Relaxed structures: HgO

Biaxial strain was applied to HgO in the (10-10) plane. Positive strain is tensile. The atoms and the rest of the lattice relaxed, so that the only stress is the imposed one.

HgO (P3221), relaxed in HSE06+D3 (VASP):
{"group": "P3_221", "cell": {"a": 3.675, "c": 8.852}, "sites": [["Hg", "3a", 0, 0.2262, "1/3"], ["O", "3b", 0, 0.5615, "5/6"]]}

HgO (P3221), relaxed in rev-vdW-DF2 (VASP):
{"group": "P3_221", "cell": {"a": 3.624, "c": 8.78}, "sites": [["Hg", "3a", 0, 0.2512, "1/3"], ["O", "3b", 0, 0.5293, "5/6"]]}

HgO (P3221), relaxed in vdW-DF-C09 (SIESTA):
{"group": "P3_221", "cell": {"a": 3.499, "c": 8.441}, "sites": [["Hg", "3a", 0, 0.3001, "1/3"], ["O", "3b", 0, 0.4635, "5/6"]]}

HgO (P3221), -1.5% biaxial strain in the (10-10) plane, relaxed in HSE06+D3 (VASP):
{"group": "C2", "cell": {"a": 6.43, "b": 3.62, "c": 8.718, "beta": 90.25}, "sites": [["Hg", "2b", 0, 0.2355, 0.5], ["Hg", "4c", 0.1169, 0.8821, 0.8334], ["O", "2a", 0, 0.549, 0], ["O", "4c", 0.2228, 0.2256, 0.6663]]}

HgO (P3221), -1.5% biaxial strain in the (10-10) plane, relaxed in rev-vdW-DF2 (VASP):
{"group": "C2", "cell": {"a": 6.369, "b": 3.569, "c": 8.648, "beta": 90.47}, "sites": [["Hg", "2b", 0, 0.2592, 0.5], ["Hg", "4c", 0.1291, 0.8707, 0.8336], ["O", "2a", 0, 0.5196, 0], ["O", "4c", 0.2387, 0.24, 0.666]]}

HgO (P3221), -1.5% biaxial strain in the (10-10) plane, relaxed in r2SCAN+D3(BJ) (VASP):
{"group": "C2", "cell": {"a": 6.305, "b": 3.531, "c": 8.614, "beta": 90.54}, "sites": [["Hg", "2b", 0, 0.2568, 0.5], ["Hg", "4c", 0.1281, 0.872, 0.8336], ["O", "2a", 0, 0.5208, 0], ["O", "4c", 0.2385, 0.2393, 0.666]]}

HgO (P3221), -1.5% biaxial strain in the (10-10) plane, relaxed in vdW-DF-C09 (SIESTA):
{"group": "C2", "cell": {"a": 6.173, "b": 3.446, "c": 8.314, "beta": 90.69}, "sites": [["Hg", "2b", 0, 0.3035, 0.5], ["Hg", "4c", 0.1518, 0.8483, 0.8337], ["O", "2a", 0, 0.457, 0], ["O", "4c", 0.2289, 0.7715, 0.3342]]}

HgO (P3221), -0.75% biaxial strain in the (10-10) plane, relaxed in HSE06+D3 (VASP):
{"group": "C2", "cell": {"a": 6.396, "b": 3.647, "c": 8.785, "beta": 90.12}, "sites": [["Hg", "2b", 0, 0.2309, 0.5], ["Hg", "4c", 0.1151, 0.8845, 0.8334], ["O", "2a", 0, 0.555, 0], ["O", "4c", 0.2211, 0.2226, 0.6665]]}

HgO (P3221), -0.75% biaxial strain in the (10-10) plane, relaxed in rev-vdW-DF2 (VASP):
{"group": "C2", "cell": {"a": 6.322, "b": 3.597, "c": 8.714, "beta": 90.22}, "sites": [["Hg", "2b", 0, 0.2552, 0.5], ["Hg", "4c", 0.1274, 0.8725, 0.8334], ["O", "2a", 0, 0.5244, 0], ["O", "4c", 0.237, 0.2377, 0.6663]]}

HgO (P3221), -0.75% biaxial strain in the (10-10) plane, relaxed in r2SCAN+D3(BJ) (VASP):
{"group": "C2", "cell": {"a": 6.256, "b": 3.558, "c": 8.68, "beta": 90.27}, "sites": [["Hg", "2b", 0, 0.2531, 0.5], ["Hg", "4c", 0.1264, 0.8736, 0.8335], ["O", "2a", 0, 0.5252, 0], ["O", "4c", 0.2368, 0.2372, 0.6664]]}

HgO (P3221), -0.75% biaxial strain in the (10-10) plane, relaxed in vdW-DF-C09 (SIESTA):
{"group": "C2", "cell": {"a": 6.117, "b": 3.472, "c": 8.377, "beta": 90.37}, "sites": [["Hg", "2b", 0, 0.3026, 0.5], ["Hg", "4c", 0.1511, 0.8488, 0.8336], ["O", "2a", 0, 0.4598, 0], ["O", "4c", 0.2304, 0.77, 0.3336]]}

HgO (P3221), +0.75% biaxial strain in the (10-10) plane, relaxed in HSE06+D3 (VASP):
{"group": "C2", "cell": {"a": 6.332, "b": 3.702, "c": 8.917, "beta": 90.08}, "sites": [["Hg", "2a", 0, 0.7787, 0], ["Hg", "4c", 0.1114, 0.1105, 0.6667], ["O", "2b", 0, 0.4319, 0.5], ["O", "4c", 0.218, 0.7842, 0.8333]]}

HgO (P3221), +0.75% biaxial strain in the (10-10) plane, relaxed in rev-vdW-DF2 (VASP):
{"group": "C2", "cell": {"a": 6.231, "b": 3.651, "c": 8.846, "beta": 90.23}, "sites": [["Hg", "2b", 0, 0.753, 0.5], ["Hg", "4c", 0.1238, 0.1235, 0.1668], ["O", "2a", 0, 0.4652, 0], ["O", "4c", 0.2338, 0.7674, 0.3332]]}

HgO (P3221), +0.75% biaxial strain in the (10-10) plane, relaxed in r2SCAN+D3(BJ) (VASP):
{"group": "C2", "cell": {"a": 6.159, "b": 3.612, "c": 8.811, "beta": 90.28}, "sites": [["Hg", "2b", 0, 0.7549, 0.5], ["Hg", "4c", 0.1229, 0.1227, 0.1668], ["O", "2a", 0, 0.4651, 0], ["O", "4c", 0.2335, 0.7673, 0.3332]]}

HgO (P3221), +0.75% biaxial strain in the (10-10) plane, relaxed in vdW-DF-C09 (SIESTA):
{"group": "C2", "cell": {"a": 6.006, "b": 3.525, "c": 8.504, "beta": 90.26}, "sites": [["Hg", "2b", 0, 0.7011, 0.5], ["Hg", "4c", 0.1491, 0.1493, 0.1667], ["O", "2a", 0, 0.5328, 0], ["O", "4c", 0.2333, 0.2337, 0.6672]]}

HgO (P3221), +1.5% biaxial strain in the (10-10) plane, relaxed in HSE06+D3 (VASP):
{"group": "C2", "cell": {"a": 6.298, "b": 3.73, "c": 8.984, "beta": 90.15}, "sites": [["Hg", "2a", 0, 0.7836, 0], ["Hg", "4c", 0.1098, 0.1079, 0.6667], ["O", "2b", 0, 0.4251, 0.5], ["O", "4c", 0.2167, 0.7878, 0.8333]]}

HgO (P3221), +1.5% biaxial strain in the (10-10) plane, relaxed in rev-vdW-DF2 (VASP):
{"group": "C2", "cell": {"a": 6.188, "b": 3.678, "c": 8.912, "beta": 90.45}, "sites": [["Hg", "2b", 0, 0.7575, 0.5], ["Hg", "4c", 0.1219, 0.1213, 0.1669], ["O", "2a", 0, 0.4597, 0], ["O", "4c", 0.2321, 0.7702, 0.333]]}

HgO (P3221), +1.5% biaxial strain in the (10-10) plane, relaxed in r2SCAN+D3(BJ) (VASP):
{"group": "C2", "cell": {"a": 6.114, "b": 3.639, "c": 8.877, "beta": 90.54}, "sites": [["Hg", "2b", 0, 0.7591, 0.5], ["Hg", "4c", 0.121, 0.1207, 0.1669], ["O", "2a", 0, 0.4599, 0], ["O", "4c", 0.2317, 0.7699, 0.333]]}

HgO (P3221), +1.5% biaxial strain in the (10-10) plane, relaxed in vdW-DF-C09 (SIESTA):
{"group": "C2", "cell": {"a": 5.956, "b": 3.551, "c": 8.567, "beta": 90.61}, "sites": [["Hg", "2b", 0, 0.7031, 0.5], ["Hg", "4c", 0.1482, 0.1484, 0.1669], ["O", "2a", 0, 0.5289, 0], ["O", "4c", 0.235, 0.2356, 0.6675]]}

HgO (P3221), +1.5% biaxial strain in the (10-10) plane, other dimensions held, relaxed in HSE06+D3 (VASP):
{"group": "C2", "cell": {"a": 6.365, "b": 3.73, "c": 8.984, "beta": 90.0}, "sites": [["Hg", "2a", 0, 0.2153, 0], ["Hg", "4c", 0.1086, 0.8926, 0.3334], ["O", "2b", 0, 0.5763, 0.5], ["O", "4c", 0.2145, 0.2116, 0.1668]]}

HgO (P3221), +1.5% biaxial strain in the (10-10) plane, other dimensions held, relaxed in rev-vdW-DF2 (VASP):
{"group": "C2", "cell": {"a": 6.277, "b": 3.678, "c": 8.912, "beta": 90.0}, "sites": [["Hg", "2a", 0, 0.2399, 0], ["Hg", "4c", 0.1203, 0.8801, 0.3334], ["O", "2b", 0, 0.5438, 0.5], ["O", "4c", 0.2296, 0.228, 0.1672]]}

HgO (P3221), +1.5% biaxial strain in the (10-10) plane, other dimensions held, relaxed in r2SCAN+D3(BJ) (VASP):
{"group": "C2", "cell": {"a": 6.21, "b": 3.639, "c": 8.876, "beta": 90.0}, "sites": [["Hg", "2b", 0, 0.2382, 0.5], ["Hg", "4c", 0.1195, 0.8809, 0.8334], ["O", "2a", 0, 0.5442, 0], ["O", "4c", 0.2293, 0.228, 0.6672]]}

HgO (P3221), +1.5% biaxial strain in the (10-10) plane, other dimensions held, relaxed in vdW-DF-C09 (SIESTA):
{"group": "C2", "cell": {"a": 6.06, "b": 3.551, "c": 8.567, "beta": 90.0}, "sites": [["Hg", "2a", 0, 0.2929, 0], ["Hg", "4c", 0.1463, 0.8535, 0.3334], ["O", "2b", 0, 0.4786, 0.5], ["O", "4c", 0.2386, 0.7608, 0.8325]]}
